Computed properties of CoPt12Ni3 (P4/mmm)

This crystal was modelled from CoPt12Pd3 (P4/mmm) by replacing Pd by Ni.

How was it computed?
Structure relaxed by PBEsol in the program VASP. Also run on that structure: r2SCAN (VASP). Relaxed separately: the machine-learned potential MACE-MPA-0.

Computing times, on virtual CPUs of a shared AMD EPYC server
Method | k-points | One run
PBEsol (VASP) | 8×8×2 | not given
r2SCAN (VASP) | 8×8×2 | not given
MACE-MPA-0 | n/a | under 1 s on 1 CPU
PBEsol+DMFT (w2dynamics) | 10×10×2 | 25 min on 16 CPUs
One run is the wall time to compute the 16-atom cell from scratch, at fixed geometry with those k-points, plus any analysis of its bands, orbitals and charges, which differs between methods. DMFT's k-points and times are for primitive cells, which can have fewer atoms, and one run covers its bands and all the iterations of its loop.

The density of states is a broadened average over interpolated bands, and can be 20% or more from the value at the Fermi level itself. The spins were started parallel, and another order may lie lower.

Where are the atoms?
data_CoPt12Ni3
_symmetry_space_group_name_H-M 'P4/mmm'
_symmetry_Int_Tables_number 123
_cell_length_a 3.822
_cell_length_b 3.822
_cell_length_c 15.302
_cell_angle_alpha 90
_cell_angle_beta 90
_cell_angle_gamma 90
loop_
_atom_site_label
_atom_site_fract_x
_atom_site_fract_y
_atom_site_fract_z
Co1 0 0 0
Ni1 0 0 0.5
Ni2 0 0 0.2504
Pt1 0.5 0.5 0
Pt2 0.5 0.5 0.5
Pt3 0.5 0.5 0.2501
Pt4 0 0.5 0.1247
Pt5 0 0.5 0.3752

What does the calculation predict?
Formation energy (eV/atom): PBEsol gives −0.069, MACE-MPA-0 gives −0.063
Spin moment per atom (μB): PBEsol gives 0.36, r2SCAN gives 0.45
Volume per atom (Å³): PBEsol gives 13.97, MACE-MPA-0 gives 14.64
Bulk modulus (GPa): MACE-MPA-0 gives 243
Density of states within 0.4 eV of E_F (states/eV per atom): PBEsol gives 1.41, r2SCAN gives 1.09

It has no band gap in PBEsol, and the states at the Fermi level are mainly Pt d and Ni d. Dynamical mean-field theory (PBEsol+DMFT in w2dynamics; U = 7.3 eV and J = 0.88 eV on Co d; U = 8.5 eV and J = 0.93 eV on Ni d) describes the paramagnet at 600 K. Such results depend on U and J. The paramagnet is a metal whose quasiparticles are damped, so its mass enhancement is rough. It has a mass enhancement of 2.3 and unscreened d moments of up to 1.7 μB.

What is known of its stability?
At 0 K, MACE-MPA-0 finds no imaginary vibration in a supercell of 64 atoms.